Computed properties of HfTi2NbSi8 (Pm)

The starting structure is that of TiSi2 (Cmcm), with 1/4 of the Ti replaced by Nb and 1/4 of the Ti replaced by Hf in one ordered arrangement.

Method
The geometry is from r2SCAN (VASP, 500 eV cutoff) under symmetry constraints. Values from PBEsol (GPAW) and the machine-learned potential PET-OMAD-S follow a separate relaxation.

Computing times, on virtual CPUs of a shared AMD EPYC server
Method | k-points | One run
r2SCAN (VASP) | 5×9×5 | not given
r2SCAN (GPAW) | 5×9×5 | 4.4 min on 8 CPUs
PBEsol (GPAW) | 5×9×5 | 98 s on 8 CPUs
SCAN (VASP) | 5×9×5 | not given
PET-OMAD-S | n/a | under 1 s on 1 CPU
One run is the wall time to compute the 12-atom cell from scratch, at fixed geometry with those k-points, plus any analysis of its bands, orbitals and charges, which differs between methods.

The density of states is a broadened average over interpolated bands, and can be 20% or more from the value at the Fermi level itself.

Structure
data_HfTi2NbSi8
_symmetry_space_group_name_H-M 'Pm'
_symmetry_Int_Tables_number 6
_cell_length_a 7.124
_cell_length_b 3.592
_cell_length_c 7.196
_cell_angle_alpha 90
_cell_angle_beta 104.37
_cell_angle_gamma 90
loop_
_atom_site_label
_atom_site_fract_x
_atom_site_fract_y
_atom_site_fract_z
Si1 0.7675 0.5 0.1003
Si2 0.7164 0 0.8739
Si3 0.6273 0.5 0.5075
Si4 0.8773 0 0.5117
Si5 0.2826 0.5 0.1015
Si6 0.2215 0 0.8757
Si7 0.1268 0.5 0.509
Si8 0.3779 0 0.5087
Ti1 0.9485 0.5 0.7938
Ti2 0.4475 0.5 0.79
Nb1 0.555 0 0.2185
Hf1 0.0519 0 0.2093

Properties
Property | Method and value
Formation energy (eV/atom) | r2SCAN gives −0.506, PBEsol gives −0.616, PET-OMAD-S gives −0.633
Volume per atom (Å³) | r2SCAN gives 14.86, PBEsol gives 14.65, PET-OMAD-S gives 14.57
Bulk modulus (GPa) | PET-OMAD-S gives 138
Density of states within 0.4 eV of E_F (states/eV per atom) | r2SCAN gives 0.34, PBEsol gives 0.37

It has no band gap in r2SCAN, and the states at the Fermi level are mainly Ti d and Nb d.

Stability
At 0 K, PET-OMAD-S finds no imaginary vibration in a supercell of 24 atoms.